Relaxed structures: CdGeAs2

The amount of In in CdGeAs2 was varied, by putting it in place of one Ge atom (site 1 of 2) in cells of 32 and 16 atoms. In each cell the atoms and the lattice relaxed.

In substituting for Ge (site 1 of 2) in CdGeAs2 (Amm2), 12.5% In, relaxed in PBE:
32
Lattice="0 -8.3912 0 8.4842 -4.1956 -6.0706 8.4883 -4.1956 6.0764" pbc="T T T"
In 8.474 -4.196 -5.996
As 8.413 -10.421 -4.455
As 8.413 -6.362 -4.455
Ge 6.372 -10.601 -3.136
Ge 6.372 -6.182 -3.136
Cd 10.602 -10.585 -2.931
Cd 10.602 -6.198 -2.931
As 6.349 -4.196 -1.67
As 6.366 -8.391 -1.58
As 2.262 -8.391 -1.426
As 10.625 -12.587 -1.316
As 10.622 -8.391 -1.263
As 2.072 -4.196 -1.337
Cd 4.292 -4.196 -0.064
Cd 8.399 -4.196 -0.058
Cd 12.842 -12.587 -0.045
Cd 16.839 -12.587 -0.025
Ge 4.296 -8.391 0.037
Ge 8.457 -8.391 0.113
Ge 12.786 -8.391 0.07
As 12.835 -14.73 1.501
As 8.408 -10.461 1.523
As 4.281 -10.437 1.48
As 12.835 -10.444 1.501
As 4.281 -6.346 1.48
As 8.408 -6.322 1.523
Ge 6.321 -10.369 2.872
Ge 6.321 -6.413 2.872
Cd 10.646 -10.355 3.078
Cd 10.646 -6.427 3.078
As 6.361 -8.391 4.354
As 6.275 -4.196 4.356

In substituting for Ge (site 1 of 2) in CdGeAs2 (Amm2), 25% In, relaxed in PBE:
16
Lattice="0.0022 -4.1936 6.0872 0.0022 4.1936 6.0872 -8.526 0 -0.003" pbc="T T T"
Ge -4.186 0 0.02
In -8.524 0 0.119
Cd -6.363 -2.011 3.103
Cd -6.363 2.011 3.103
As -2.152 0 4.377
As -6.426 0 4.735
Cd -4.196 0 6.011
Cd -0.121 0 6.034
As -4.189 -2.153 7.556
As -4.189 2.153 7.556
As -0.08 -2.011 7.722
As -0.08 2.011 7.722
Ge -2.165 -2.182 8.995
Ge -2.165 2.182 8.995
As -2.201 0 10.513
As -6.247 0 10.811
